Ta3NbW4 (I4mm)

This crystal was derived from NbW (Fd-3m) by rearranging the Nb and W atoms into a pattern of space group P4/nmm, then replacing 75% of the Nb by Ta in an ordered pattern.

How was it computed?
Structure relaxed by r2SCAN in the program VASP. Relaxed separately: PBEsol (VASP), the machine-learned potential PET-OMat-S and MS0 (VASP).

Computing times, on virtual CPUs of a shared Intel Xeon server
Method | k-points | One run
r2SCAN (VASP) | 9×9×9 | not given
r2SCAN (GPAW) | 9×9×9 | 8.2 min on 8 CPUs
PBEsol (VASP) | 9×9×9 | not given
MS0 (VASP) | 9×9×9 | not given
PET-OMat-S | n/a | under 1 s on 1 CPU
PBEsol+DMFT (w2dynamics) | 8×8×8 | not given
One run is the wall time to compute the 8-atom cell from scratch, at fixed geometry with those k-points, plus any analysis of its bands, orbitals and charges, which differs between methods. DMFT's k-points and times are for primitive cells, which can have fewer atoms, and one run covers its bands and all the iterations of its loop.

MS0 is the first meta-GGA “made simple”. The density of states is a broadened average over interpolated bands, and can be 20% or more from the value at the Fermi level itself. The k-mesh alone can make changes of about 3% in the density of states, so its trend here is hardly resolved.

Where are the atoms?
data_Ta3NbW4
_symmetry_space_group_name_H-M 'I4mm'
_symmetry_Int_Tables_number 107
_cell_length_a 4.542
_cell_length_b 4.542
_cell_length_c 13.096
_cell_angle_alpha 90
_cell_angle_beta 90
_cell_angle_gamma 90
loop_
_atom_site_label
_atom_site_fract_x
_atom_site_fract_y
_atom_site_fract_z
Nb1 0 0 0.3777
Ta1 0 0 0.8786
W1 0 0 0.1208
W2 0 0 0.622
Ta2 0 0.5 0.247
W3 0 0.5 0.0035

What does the calculation predict?
Property | Method and value
Formation energy (eV/atom) | r2SCAN gives −0.069, PBEsol gives −0.074, PET-OMat-S gives −0.061, MS0 gives −0.079
Volume per atom (Å³) | r2SCAN gives 16.88, PBEsol gives 16.54, PET-OMat-S gives 17.12, MS0 gives 16.48
Bulk modulus (GPa) | PET-OMat-S gives 230
Density of states within 0.4 eV of E_F (states/eV per atom) | r2SCAN gives 0.69, PBEsol gives 0.67, MS0 gives 0.64

It has no band gap in r2SCAN, and the states at the Fermi level are mainly W d and Ta d. Dynamical mean-field theory (PBEsol+DMFT in w2dynamics; U = 3 eV and J = 0.48 eV on Nb d) describes the paramagnet at 600 K. Such results depend on U and J. The paramagnet is a Fermi liquid. It has a mass enhancement of 1.0 and no large unscreened d moment.

What is known of its stability?
At 0 K, PET-OMat-S finds no imaginary vibration in a supercell of 64 atoms.